Relaxed structures: Cr2NbMoN4

Biaxial strain was applied to Cr2NbMoN4 in the (0001) plane. Positive strain is tensile. The atoms and the rest of the lattice relaxed, so that the only stress is the imposed one.

Cr2NbMoN4 (P3m1), relaxed in rSCAN (VASP):
{"group": "P3m1", "cell": {"a": 2.8, "c": 10.865}, "sites": [["Cr", "1a", 0, 0, 0.2616], ["Cr", "1a", 0, 0, 0.4912], ["Mo", "1a", 0, 0, 0.7379], ["N", "1b", "1/3", "2/3", 0.6119], ["N", "1b", "1/3", "2/3", 0.8635], ["N", "1c", "2/3", "1/3", 0.1481], ["N", "1c", "2/3", "1/3", 0.3778], ["Nb", "1a", 0, 0, 0.008]]}

Cr2NbMoN4 (P3m1), +0.5% biaxial strain in the (0001) plane, relaxed in PBEsol (VASP):
{"group": "P3m1", "cell": {"a": 2.796, "c": 10.793}, "sites": [["Cr", "1a", 0, 0, 0.2613], ["Cr", "1a", 0, 0, 0.4913], ["Mo", "1a", 0, 0, 0.7382], ["N", "1b", "1/3", "2/3", 0.6116], ["N", "1b", "1/3", "2/3", 0.8644], ["N", "1c", "2/3", "1/3", 0.1477], ["N", "1c", "2/3", "1/3", 0.3778], ["Nb", "1a", 0, 0, 0.0077]]}

Cr2NbMoN4 (P3m1), +1% biaxial strain in the (0001) plane, relaxed in PBEsol (VASP):
{"group": "P3m1", "cell": {"a": 2.809, "c": 10.767}, "sites": [["Cr", "1a", 0, 0, 0.2613], ["Cr", "1a", 0, 0, 0.4913], ["Mo", "1a", 0, 0, 0.7382], ["N", "1b", "1/3", "2/3", 0.6117], ["N", "1b", "1/3", "2/3", 0.8645], ["N", "1c", "2/3", "1/3", 0.1473], ["N", "1c", "2/3", "1/3", 0.378], ["Nb", "1a", 0, 0, 0.0077]]}

Cr2NbMoN4 (P3m1), +1.5% biaxial strain in the (0001) plane, relaxed in PBEsol (VASP):
{"group": "P3m1", "cell": {"a": 2.823, "c": 10.741}, "sites": [["Cr", "1a", 0, 0, 0.2612], ["Cr", "1a", 0, 0, 0.4912], ["Mo", "1a", 0, 0, 0.7382], ["N", "1b", "1/3", "2/3", 0.6119], ["N", "1b", "1/3", "2/3", 0.8646], ["N", "1c", "2/3", "1/3", 0.147], ["N", "1c", "2/3", "1/3", 0.3782], ["Nb", "1a", 0, 0, 0.0077]]}

Cr2NbMoN4 (P3m1), +1.5% biaxial strain in the (0001) plane, relaxed in rSCAN (VASP):
{"group": "P3m1", "cell": {"a": 2.842, "c": 10.786}, "sites": [["Cr", "1a", 0, 0, 0.2616], ["Cr", "1a", 0, 0, 0.4909], ["Mo", "1a", 0, 0, 0.738], ["N", "1b", "1/3", "2/3", 0.6123], ["N", "1b", "1/3", "2/3", 0.8639], ["N", "1c", "2/3", "1/3", 0.1469], ["N", "1c", "2/3", "1/3", 0.3782], ["Nb", "1a", 0, 0, 0.0081]]}

Cr2NbMoN4 (P3m1), +1.5% biaxial strain in the (0001) plane, other dimensions held, relaxed in PBEsol (VASP):
{"group": "P3m1", "cell": {"a": 2.823, "c": 10.819}, "sites": [["Cr", "1a", 0, 0, 0.2611], ["Cr", "1a", 0, 0, 0.4912], ["Mo", "1a", 0, 0, 0.7382], ["N", "1b", "1/3", "2/3", 0.6122], ["N", "1b", "1/3", "2/3", 0.8643], ["N", "1c", "2/3", "1/3", 0.1472], ["N", "1c", "2/3", "1/3", 0.3782], ["Nb", "1a", 0, 0, 0.0076]]}
